Crystal record: NaBO2 (I-42d)

NaBO2 was modelled from LiBO2 (I-42d) by replacing Li by Na.

Method
Structure relaxed by r2SCAN in the program VASP. Relaxed separately: PBEsol (Quantum ESPRESSO).

Computing times, on virtual CPUs of a shared Intel Xeon server
Method | k-points | One run
r2SCAN (VASP) | 8×8×8 | not given
PBEsol (Quantum ESPRESSO) | 8×8×8 | 3.1 min on 1 CPU
HLE17 (VASP) | 8×8×8 | not given
HSE12s (VASP) | 5×5×5 | not given
HSE06 (VASP) | 4×4×4 | not given
RPA@r2SCAN (VASP) | n/a | not given
HSE06+BSE (VASP) | 7×7×7 | not given
One run is the wall time to compute the 8-atom cell from scratch, at fixed geometry with those k-points, plus any analysis of its bands, orbitals and charges, which differs between methods. Semilocal runs correct the energies, forces and stresses of HSE06 (VASP) for a coarse k-mesh, and a single run's time leaves them out. The time of a method with +BSE in its name includes its semilocal bands and screening, but not the run whose gap it borrows. The RPA's time for a cell covers about twenty starts of its program, on the primitive cell and several k-meshes, which count as one run.

For the thermal conductivity, force constants were fitted to randomly displaced supercells, with k-meshes of their own, for the phonons' Boltzmann equation with three-phonon, four-phonon and isotope scattering. The crystal is perfect, ordered and at its 0 K volume, and conduction and scattering by electrons are left out. With PBEsol, half of about 90 measured crystals came within a fifth and nine in ten within a factor of 1.7, not counting the softest and most anharmonic, for which no value is given. Heat that tunnels between modes is added, by Wigner's formula. Where vibrations are sensitive to thermal motion, as here, PBEsol has typically come out a sixth too low.

Properties
Band gap (eV): r2SCAN gives 7.12, PBEsol gives 6.21
Formation energy (eV/atom): r2SCAN gives −2.403, PBEsol gives −2.256
Volume per atom (Å³): r2SCAN gives 8.44, PBEsol gives 8.46
Mean lattice thermal conductivity at 300 K (W/(m K)): PBEsol gives 10.1

In r2SCAN the gap is indirect; the valence edge is mainly O p; the conduction edge is mainly Na s and O s. Excitons were added by the Bethe-Salpeter equation (HSE06+BSE, in VASP), on r2SCAN bands moved rigidly to the gap of HSE06. In tests, such excitons' binding energies lay 10 to 90% above those of published calculations. The ions are held still. In a polar crystal their screening weakens the real binding, at times severalfold if it is well under 1 eV. The equation's k-mesh and limited bands can put its refractive index 5% off, or 10% near the absorption edge. HSE06's gap is often 1 to 3 eV too narrow in a wide-gap crystal, and about 1 eV in a thin film, which puts the excitons too low by as much, and an index up to 15% too high. In HSE06+BSE, the lowest direct exciton's binding energy is 1.04 eV, the lowest bright exciton's energy is 7.37 eV and the mean refractive index at 589 nm is 1.68. The binding energy counts from the smallest direct gap, and that exciton is bright.

Stability
At 0 K, PBEsol finds no imaginary vibration at the zone centre, though the machine-learned potential PET-MAD-S 1.6 finds it unstable, with imaginary vibration in a supercell of 64 atoms (down to 36i cm⁻¹). The RPA's numerical error is about 5 meV per atom in a crystal with a clear gap and 15 in one without, or at times three times that, so it doesn't resolve smaller differences. In RPA@r2SCAN (VASP), at the r2SCAN geometry, this crystal's formation energy from the elements is −2.415 eV/atom.

Structure
The crystal is tetragonal (I-42d). Its primitive cell in fractional coordinates:
a, b, c = 4.553, 4.553, 4.553 Å; α, β, γ = 119.22°, 119.22°, 91.35°
Na 0.75 0.25 0.5
Na 0 0 0
B 0.25 0.75 0.5
B 0.5 0.5 0
O 0.4879 0.625 0.3629
O 0.375 0.7379 0.8629
O 0.2621 0.125 0.6371
O 0.875 0.5121 0.1371